Magnetic moments of Na2VGeO5 (P4/nmm)

The starting structure is that of Na2TiSiO5 (P4/nmm), with Ti replaced by V, and Si replaced by Ge.

VASP relaxed the atoms and the lattice in PBE+U, with PBE PAW potentials (O, Na_pv, V_pv, Ge_d), a 520 eV cutoff, Gaussian smearing of 0.05 eV, U = 3.25 eV on V d and 4×4×4 k-points along the computed cell's own vectors. r2SCAN was run once at that geometry, with no U, from the same starting spins. The spins are collinear and spin–orbit coupling is left out, so no moment has an orbital part. An atom's moment is the part within a sphere round it, so the atoms' moments needn't add up to the cell's. In a test, such moments on V to Ni lay typically 0.2 to 0.4 μB from measured ordered moments. In a test, a search of spin orders like the one below ended with antiparallel spins for three in four known antiferromagnets, and with parallel ones for seven in eight ferromagnets.

Computing times, on virtual CPUs of a shared Intel Xeon server
Method | k-points | Work | Runs | Total CPU time
PBE+U (VASP) | 4×4×4 | 1 cell of 18 atoms, relaxed | 3 | 36 min
r2SCAN (VASP) | 4×4×4 | 1 cell of 18 atoms, fixed geometry | 1 | 37 min
A total includes any relaxation, mostly from another method's geometry, and further runs for band edges, spin states, other properties or references, whose cells and meshes can differ.

The PBE+U formation energy is against the pure elements, each relaxed by the same method but with no U on V. It includes the fitted corrections of Wang et al. (2021) that the Materials Project uses: −0.687 eV for each O and −1.700 eV for each V. In a test on known compounds, such values lay typically 0.05 eV per atom from measured enthalpies, and over 0.18 in one case of ten. It doesn't show whether the crystal is stable against other compounds.

Net spin moment of the 18-atom cell: PBE+U gives 2.00 μB, r2SCAN gives 2.00 μB
Formation energy: PBE+U gives −2.276 eV/atom
Volume: PBE+U gives 13.05 Å³ per atom

In PBE+U the state given has parallel spins, and a gap at the computed k-points. Its spins started with sizes of 3 μB on V. The crystal was first relaxed from a start with parallel spins, and one other pattern of signs was then tried at that geometry. The first state is the one given. The other had antiparallel spins that cancel, and lay within 1 meV per atom of V of it, above or below. So small a difference leaves the true order open. The relaxation kept the symmetry of the atoms and their starting spins. Any distortions of under 0.02 Å were then averaged out.

The crystal is tetragonal, P4/nmm (No. 129, origin choice 1), with a = 6.675 Å, c = 5.270 Å. These and the sites are of the conventional cell, and the computed one has 18 atoms.

Element | Site | Position | Spin moment in PBE+U (μB) | Spin moment in r2SCAN (μB)
O | 2c | 0, 1/2, 0.2524 | −0.09 | −0.10
O | 8i | 0.2162, 0, 0.1966 | 0.00 | 0.00
Na | 4e | 1/4, 1/4, 1/2 | 0.00 | 0.00
V | 2c | 1/2, 0, 0.0673 | 1.04 | 1.02
Ge | 2a | 0, 0, 0 | 0.00 | 0.00